ZrSn3S7Se (R3m)

ZrSn3S7Se was modelled from TiSn3S7Se (R3m; itself made from SnS2 by substitution) by replacing Ti by Zr.

We optimised the atoms and lattice with plane-wave r2SCAN in our DFT code, keeping the symmetry. We then ran the hybrid HSE06 (VASP) on the result.

Computing times, on virtual CPUs of a shared AMD EPYC server
Method | k-points | One run
r2SCAN (our DFT code) | 4×4×4 | 58 s on 1 CPU
MGGAC (VASP) | 4×4×4 | not given
HSE06 (VASP) | 3×3×3 | not given
HSE12 (VASP) | 3×3×3 | not given
One run is the wall time to compute the 12-atom cell from scratch, at fixed geometry with those k-points, plus any analysis of its bands, orbitals and charges, which differs between methods.

The formation energy's elemental references include the S8 molecule. For the thermal conductivity, force constants were fitted to randomly displaced supercells, with k-meshes of their own, for the phonons' Boltzmann equation with three-phonon, four-phonon and isotope scattering. The crystal is perfect, ordered and at its 0 K volume, and conduction and scattering by electrons are left out. With r2SCAN or PBEsol, half of about 90 measured crystals came within a fifth and nine in ten within a factor of 2, not counting the softest and most anharmonic, for which no value is given. Heat that tunnels between modes is added, by Wigner's formula. A random alloy can conduct several times less than an ordered one, and tens of times less if its masses differ widely. A learned potential lacks long-range dipole forces, and is typically 10 to 25% from DFT.

The crystal is trigonal, R3m (No. 160, hexagonal axes), with a = 7.461 Å, c = 18.136 Å. Its sites are S 9b (0.1720, 0.3440, 0.2073), 9b (0.3433, 0.1717, 0.0440), 3a (0, 0, 0.8717); Zr 3a (0, 0, 0.6260); Se 3a (0, 0, 0.3716); Sn 9b (0.5010, 0.0019, 0.1257).

Property | r2SCAN | HSE06
Band gap (eV) | 0.88 | 1.43
Formation energy (eV/atom) | −0.776 | n/a
Volume per atom (Å³) | 24.29 | n/a
Mean lattice thermal conductivity at 300 K (W/(m K)) | 1.97 | n/a

In r2SCAN the gap is indirect; the valence edge is mainly S p; the conduction edge is mainly Sn s, S p and Zr d. Local-orbital LDA in the program SIESTA disagrees on the band gap, giving 0.36 eV. PBEsol in our DFT code disagrees on the band gap, giving 0.45 eV.

At 0 K, r2SCAN finds no imaginary vibration at the zone centre, though PBEsol in our DFT code finds a vibration that is very soft or unstable.